Relaxed structures: Sn2GaTaO6

In Sn2GaTaO6, every Ga atom was replaced by Al, Sc or In. Each began in the structure of Sn2GaTaO6, and the atoms and the lattice relaxed within its symmetry.

Sn2ScTaO6 (P4/mmm), unstable to distortion according to a learned potential, relaxed in PBE (VASP):
{"group": "P4/mmm", "cell": {"a": 4.065, "c": 8.223}, "sites": [["O", "2e", 0, 0.5, 0.5], ["O", "2f", 0, 0.5, 0], ["O", "2h", 0.5, 0.5, 0.2592], ["Sc", "1c", 0.5, 0.5, 0], ["Sn", "2g", 0, 0, 0.2158], ["Ta", "1d", 0.5, 0.5, 0.5]]}

Sn2AlTaO6 (P4/mmm), held on the lattice of Sn2GaTaO6, relaxed in PBE (VASP):
{"group": "P4/mmm", "cell": {"a": 3.996, "c": 8.021}, "sites": [["Al", "1c", 0.5, 0.5, 0], ["O", "2e", 0, 0.5, 0.5], ["O", "2f", 0, 0.5, 0], ["O", "2h", 0.5, 0.5, 0.2463], ["Sn", "2g", 0, 0, 0.2103], ["Ta", "1d", 0.5, 0.5, 0.5]]}
